Relaxed structures: AuCoS2

Films of AuCoS2 with (11-20) faces were cut to different thicknesses. Each has the bulk's composition, and bare surfaces. Indices refer to the conventional cell of the ordered crystal (P63/mmc). The in-plane lattice was held at the bulk's, and all atoms relaxed.

The (11-20) surface of AuCoS2 (P63/mmc), 5.0 Å film, relaxed in r2SCAN:
24
Lattice="13.8163 0 0 0 5.8129 0 0 0 16.3127" pbc="T T F"
S 8.063 1.089 6.463
S 12.662 1.089 6.463
S 1.155 4.724 6.463
S 5.753 4.724 6.463
Au 10.362 1.146 6.743
Co 0 2.906 6.708
Co 6.908 2.906 6.708
Au 3.454 4.667 6.743
Co 0 0 8.156
Co 6.908 0 8.156
S 1.165 1.857 8.156
S 5.744 1.857 8.156
Au 3.454 2.067 8.156
Au 10.362 3.746 8.156
S 8.073 3.956 8.156
S 12.652 3.956 8.156
Au 10.362 1.146 9.569
Co 0 2.906 9.604
Co 6.908 2.906 9.604
Au 3.454 4.667 9.569
S 8.063 1.089 9.849
S 12.662 1.089 9.849
S 1.155 4.724 9.849
S 5.753 4.724 9.849

The (11-20) surface of AuCoS2 (P63/mmc), 5.0 Å film, relaxed in PBEsol:
24
Lattice="13.692 0 0 0 5.7368 0 0 0 16.3127" pbc="T T F"
S 7.983 1.076 6.499
S 12.555 1.076 6.499
S 1.137 4.661 6.499
S 5.709 4.661 6.499
Co 0 2.868 6.749
Co 6.846 2.868 6.749
Au 10.269 1.114 6.776
Au 3.423 4.623 6.776
Co 0 0 8.156
Co 6.846 0 8.156
S 1.167 1.818 8.156
S 5.679 1.818 8.156
Au 3.423 2.055 8.156
Au 10.269 3.682 8.156
S 8.013 3.919 8.156
S 12.525 3.919 8.156
Au 10.269 1.114 9.536
Au 3.423 4.623 9.536
Co 0 2.868 9.564
Co 6.846 2.868 9.564
S 7.983 1.076 9.814
S 12.555 1.076 9.814
S 1.137 4.661 9.814
S 5.709 4.661 9.814

The (11-20) surface of AuCoS2 (P63/mmc), 6.6 Å film, relaxed in r2SCAN:
32
Lattice="13.8163 0 0 0 5.8129 0 0 0 17.969" pbc="T T F"
S 8.076 1.082 6.457
S 12.648 1.082 6.457
S 1.168 4.731 6.457
S 5.74 4.731 6.457
Co 0 2.906 6.694
Co 6.908 2.906 6.694
Au 10.362 1.135 6.796
Au 3.454 4.678 6.796
Co 0 0 8.1
Co 6.908 0 8.1
Au 3.454 2.031 8.138
Au 10.362 3.782 8.138
S 1.141 1.915 8.188
S 5.767 1.915 8.188
S 8.049 3.898 8.188
S 12.675 3.898 8.188
Au 10.362 0.876 9.831
S 8.049 0.992 9.781
S 12.675 0.992 9.781
S 1.141 4.821 9.781
S 5.767 4.821 9.781
Au 3.454 4.937 9.831
Co 0 2.906 9.869
Co 6.908 2.906 9.869
Au 3.454 1.771 11.173
Au 10.362 4.042 11.173
Co 0 0 11.275
Co 6.908 0 11.275
S 1.168 1.824 11.512
S 5.74 1.824 11.512
S 8.076 3.988 11.512
S 12.648 3.988 11.512

The (11-20) surface of AuCoS2 (P63/mmc), 6.6 Å film, relaxed in PBEsol:
32
Lattice="13.692 0 0 0 5.7368 0 0 0 17.969" pbc="T T F"
S 8.003 1.067 6.494
S 12.535 1.067 6.494
S 1.157 4.669 6.494
S 5.689 4.669 6.494
Co 0 2.868 6.709
Co 6.846 2.868 6.709
Au 10.269 1.107 6.874
Au 3.423 4.629 6.874
Co 0 0 8.111
Co 6.846 0 8.111
S 1.118 1.895 8.203
S 5.728 1.895 8.203
Au 3.423 2.005 8.187
Au 10.269 3.732 8.187
S 7.964 3.842 8.203
S 12.574 3.842 8.203
Au 10.269 0.863 9.782
S 7.964 0.974 9.766
S 12.574 0.974 9.766
S 1.118 4.763 9.766
S 5.728 4.763 9.766
Au 3.423 4.874 9.782
Co 0 2.868 9.858
Co 6.846 2.868 9.858
Au 3.423 1.761 11.095
Au 10.269 3.976 11.095
Co 0 0 11.26
Co 6.846 0 11.26
S 1.157 1.801 11.475
S 5.689 1.801 11.475
S 8.003 3.936 11.475
S 12.535 3.936 11.475

The (11-20) surface of AuCoS2 (P63/mmc), 8.3 Å film, relaxed in r2SCAN:
40
Lattice="13.8163 0 0 0 5.8129 0 0 0 19.6253" pbc="T T F"
S 8.078 1.083 6.438
S 12.646 1.083 6.438
S 1.17 4.73 6.438
S 5.738 4.73 6.438
Co 0 2.906 6.687
Co 6.908 2.906 6.687
Au 10.362 1.138 6.8
Au 3.454 4.675 6.8
Co 0 0 8.093
Co 6.908 0 8.093
Au 3.454 2.041 8.109
Au 10.362 3.772 8.109
S 1.143 1.902 8.171
S 5.765 1.902 8.171
S 8.051 3.911 8.171
S 12.673 3.911 8.171
S 8.044 0.958 9.813
Au 10.362 0.982 9.813
S 12.68 0.958 9.813
Co 0 2.906 9.813
Co 6.908 2.906 9.813
Au 3.454 4.83 9.813
S 1.136 4.855 9.813
S 5.772 4.855 9.813
Co 0 0 11.532
Co 6.908 0 11.532
S 1.143 1.902 11.454
S 5.765 1.902 11.454
Au 3.454 2.041 11.516
Au 10.362 3.772 11.516
S 8.051 3.911 11.454
S 12.673 3.911 11.454
Au 10.362 1.138 12.825
Au 3.454 4.675 12.825
Co 0 2.906 12.939
Co 6.908 2.906 12.939
S 8.078 1.083 13.187
S 12.646 1.083 13.187
S 1.17 4.73 13.187
S 5.738 4.73 13.187

The (11-20) surface of AuCoS2 (P63/mmc), 8.3 Å film, relaxed in PBEsol:
40
Lattice="13.692 0 0 0 5.7368 0 0 0 19.6253" pbc="T T F"
S 8.008 1.072 6.491
S 12.53 1.072 6.491
S 1.162 4.665 6.491
S 5.684 4.665 6.491
Co 0 2.868 6.722
Co 6.846 2.868 6.722
Au 10.269 1.114 6.927
Au 3.423 4.622 6.927
Co 0 0 8.11
Co 6.846 0 8.11
S 1.122 1.878 8.199
S 5.724 1.878 8.199
Au 3.423 2.004 8.217
Au 10.269 3.733 8.217
S 7.968 3.859 8.199
S 12.57 3.859 8.199
S 7.952 0.942 9.813
S 12.586 0.942 9.813
Au 10.269 0.972 9.813
Co 0 2.868 9.813
Co 6.846 2.868 9.813
S 1.106 4.795 9.813
Au 3.423 4.765 9.813
S 5.74 4.795 9.813
S 1.122 1.878 11.427
S 5.724 1.878 11.427
Au 3.423 2.004 11.408
Au 10.269 3.733 11.408
S 7.968 3.859 11.427
S 12.57 3.859 11.427
Co 0 0 11.515
Co 6.846 0 11.515
Au 10.269 1.114 12.698
Au 3.423 4.622 12.698
Co 0 2.868 12.904
Co 6.846 2.868 12.904
S 8.008 1.072 13.134
S 12.53 1.072 13.134
S 1.162 4.665 13.134
S 5.684 4.665 13.134
